Relaxed structures: Ba2Ag3GaSn4

In Ba2Ag3GaSn4, one Ag atom in 12 (4-fold site) was replaced by Cd or In. All runs used one cell of 40 atoms, in which the atoms and the lattice relaxed.

Ba2Ag3GaSn4 (P-4m2), relaxed in r2SCAN:
{"group": "P-4m2", "cell": {"a": 4.771, "c": 11.758}, "sites": [["Ag", "1a", 0, 0, 0], ["Ag", "2g", 0, 0.5, 0.6351], ["Ba", "2g", 0, 0.5, 0.2438], ["Ga", "1b", 0.5, 0.5, 0], ["Sn", "1c", 0.5, 0.5, 0.5], ["Sn", "1d", 0, 0, 0.5], ["Sn", "2g", 0, 0.5, 0.8709]]}

Ba2Ag3GaSn4 (P-4m2), relaxed in PBEsol:
{"group": "P-4m2", "cell": {"a": 4.725, "c": 11.564}, "sites": [["Ag", "1a", 0, 0, 0], ["Ag", "2g", 0, 0.5, 0.6346], ["Ba", "2g", 0, 0.5, 0.2436], ["Ga", "1b", 0.5, 0.5, 0], ["Sn", "1c", 0.5, 0.5, 0.5], ["Sn", "1d", 0, 0, 0.5], ["Sn", "2g", 0, 0.5, 0.8703]]}

Ba2Ag3GaSn4 (P-4m2), relaxed in HSE06:
{"group": "P-4m2", "cell": {"a": 4.737, "c": 11.966}, "sites": [["Ag", "1a", 0, 0, 0], ["Ag", "2g", 0, 0.5, 0.6374], ["Ba", "2g", 0, 0.5, 0.2442], ["Ga", "1b", 0.5, 0.5, 0], ["Sn", "1c", 0.5, 0.5, 0.5], ["Sn", "1d", 0, 0, 0.5], ["Sn", "2g", 0, 0.5, 0.8695]]}

Cd substituting for Ag (4-fold site) in Ba2Ag3GaSn4 (P-4m2), 1 in 12, relaxed in r2SCAN:
{"group": "I-4m2", "cell": {"a": 9.56, "c": 23.565}, "sites": [["Ag", "2b", 0, 0, 0.5], ["Ag", "4f", 0, 0.5, 0.0018], ["Ag", "8i", 0, 0.2498, 0.317], ["Ag", "8i", 0, 0.25, 0.8172], ["Ba", "8i", 0, 0.2492, 0.6224], ["Ba", "8i", 0, 0.2504, 0.1226], ["Cd", "2a", 0, 0, 0], ["Ga", "8g", 0.2477, 0.2477, 0.5], ["Sn", "2c", 0, 0.5, 0.25], ["Sn", "2d", 0, 0.5, 0.75], ["Sn", "4e", 0, 0, 0.2498], ["Sn", "8h", 0.2497, 0.2503, 0.75], ["Sn", "8i", 0, 0.2493, 0.4346], ["Sn", "8i", 0, 0.2554, 0.9345]]}

Cd substituting for Ag (4-fold site) in Ba2Ag3GaSn4 (P-4m2), 1 in 12, relaxed in PBEsol:
{"group": "I-4m2", "cell": {"a": 9.459, "c": 23.205}, "sites": [["Ag", "2b", 0, 0, 0.5], ["Ag", "4f", 0, 0.5, 0.0018], ["Ag", "8i", 0, 0.2499, 0.3169], ["Ag", "8i", 0, 0.2499, 0.817], ["Ba", "8i", 0, 0.249, 0.6222], ["Ba", "8i", 0, 0.2502, 0.1224], ["Cd", "2a", 0, 0, 0], ["Ga", "8g", 0.248, 0.248, 0.5], ["Sn", "2c", 0, 0.5, 0.25], ["Sn", "2d", 0, 0.5, 0.75], ["Sn", "4e", 0, 0, 0.2498], ["Sn", "8h", 0.2498, 0.2502, 0.75], ["Sn", "8i", 0, 0.2494, 0.4343], ["Sn", "8i", 0, 0.256, 0.9341]]}

Cd substituting for Ag (4-fold site) in Ba2Ag3GaSn4 (P-4m2), 1 in 12, relaxed in HSE06:
{"group": "I-4m2", "cell": {"a": 9.527, "c": 23.83}, "sites": [["Ag", "2b", 0, 0, 0.5], ["Ag", "4f", 0, 0.5, 0.0018], ["Ag", "8i", 0, 0.2497, 0.3178], ["Ag", "8i", 0, 0.25, 0.8182], ["Ba", "8i", 0, 0.2493, 0.6223], ["Ba", "8i", 0, 0.2503, 0.1225], ["Cd", "2a", 0, 0, 0], ["Ga", "8g", 0.2474, 0.2474, 0.5], ["Sn", "2c", 0, 0.5, 0.25], ["Sn", "2d", 0, 0.5, 0.75], ["Sn", "4e", 0, 0, 0.2497], ["Sn", "8h", 0.2496, 0.2504, 0.75], ["Sn", "8i", 0, 0.2493, 0.4342], ["Sn", "8i", 0, 0.2551, 0.9344]]}

In substituting for Ag (4-fold site) in Ba2Ag3GaSn4 (P-4m2), 1 in 12, relaxed in r2SCAN:
{"group": "I-4m2", "cell": {"a": 9.563, "c": 23.616}, "sites": [["Ag", "2b", 0, 0, 0.5], ["Ag", "4f", 0, 0.5, 0.0037], ["Ag", "8i", 0, 0.2495, 0.3166], ["Ag", "8i", 0, 0.2496, 0.8177], ["Ba", "8i", 0, 0.2488, 0.6222], ["Ba", "8i", 0, 0.251, 0.1227], ["Ga", "8g", 0.2445, 0.2445, 0.5], ["In", "2a", 0, 0, 0], ["Sn", "2c", 0, 0.5, 0.25], ["Sn", "2d", 0, 0.5, 0.75], ["Sn", "4e", 0, 0, 0.2495], ["Sn", "8h", 0.2493, 0.2507, 0.75], ["Sn", "8i", 0, 0.2485, 0.4338], ["Sn", "8i", 0, 0.2581, 0.9348]]}

In substituting for Ag (4-fold site) in Ba2Ag3GaSn4 (P-4m2), 1 in 12, relaxed in PBEsol:
{"group": "I-4m2", "cell": {"a": 9.448, "c": 23.313}, "sites": [["Ag", "2b", 0, 0, 0.5], ["Ag", "4f", 0, 0.5, 0.0037], ["Ag", "8i", 0, 0.2496, 0.8174], ["Ag", "8i", 0, 0.2497, 0.3167], ["Ba", "8i", 0, 0.2481, 0.6222], ["Ba", "8i", 0, 0.2508, 0.1226], ["Ga", "8g", 0.245, 0.245, 0.5], ["In", "2a", 0, 0, 0], ["Sn", "2c", 0, 0.5, 0.25], ["Sn", "2d", 0, 0.5, 0.75], ["Sn", "4e", 0, 0, 0.2496], ["Sn", "8h", 0.2495, 0.2505, 0.75], ["Sn", "8i", 0, 0.2486, 0.4334], ["Sn", "8i", 0, 0.2596, 0.9341]]}

In substituting for Ag (4-fold site) in Ba2Ag3GaSn4 (P-4m2), 1 in 12, relaxed in HSE06:
{"group": "I-4m2", "cell": {"a": 9.519, "c": 23.926}, "sites": [["Ag", "2b", 0, 0, 0.5], ["Ag", "4f", 0, 0.5, 0.0037], ["Ag", "8i", 0, 0.2494, 0.3175], ["Ag", "8i", 0, 0.2498, 0.819], ["Ba", "8i", 0, 0.2487, 0.6223], ["Ba", "8i", 0, 0.2509, 0.1228], ["Ga", "8g", 0.2442, 0.2442, 0.5], ["In", "2a", 0, 0, 0], ["Sn", "2c", 0, 0.5, 0.25], ["Sn", "2d", 0, 0.5, 0.75], ["Sn", "4e", 0, 0, 0.2494], ["Sn", "8h", 0.2489, 0.2511, 0.75], ["Sn", "8i", 0, 0.2486, 0.4334], ["Sn", "8i", 0, 0.2579, 0.9348]]}
